Orthorhombic CaPbSn4 from first principles

This crystal was derived from SrInSn4 (Immm) by replacing Sr by Ca, then replacing In by Pb.

Method
The geometry is from r2SCAN (VASP, 450 eV cutoff) under symmetry constraints. Values from PBEsol (VASP) and the machine-learned potential PET-OMat-S follow a separate relaxation.

Computing times, on virtual CPUs of a shared Intel Xeon server
Method | k-points | One run
r2SCAN (VASP) | 10×10×10 | not given
r2SCAN (GPAW) | 10×10×10 | 12 min on 8 CPUs
PBEsol (VASP) | 10×10×10 | not given
PET-OMat-S | n/a | under 1 s on 1 CPU
One run is the wall time to compute the 6-atom cell from scratch, at fixed geometry with those k-points, plus any analysis of its bands, orbitals and charges, which differs between methods.

The cell's proportions changed by 31% as it relaxed. The density of states is a broadened average over interpolated bands, and can be 20% or more from the value at the Fermi level itself.

Properties
Formation energy (eV/atom): r2SCAN gives −0.178, PBEsol gives −0.277, PET-OMat-S gives −0.209
Volume per atom (Å³): r2SCAN gives 27.90, PBEsol gives 26.93, PET-OMat-S gives 28.65
Density of states at E_F (states/eV per atom): r2SCAN gives 0.46, PBEsol gives 0.50

It has no band gap in r2SCAN.

Stability
At 0 K, PET-OMat-S finds a vibration that is very soft or unstable.

Structure
The crystal is orthorhombic (Immm). Its primitive cell in fractional coordinates:
a, b, c = 6.404, 6.404, 6.404 Å; α, β, γ = 131.14°, 118.44°, 82.29°
Ca 0 0 0
Pb 0.5 0 0.5
Sn 0.569 0.333 0.236
Sn 0.431 0.667 0.764
Sn 0.0969 0.333 0.764
Sn 0.9031 0.667 0.236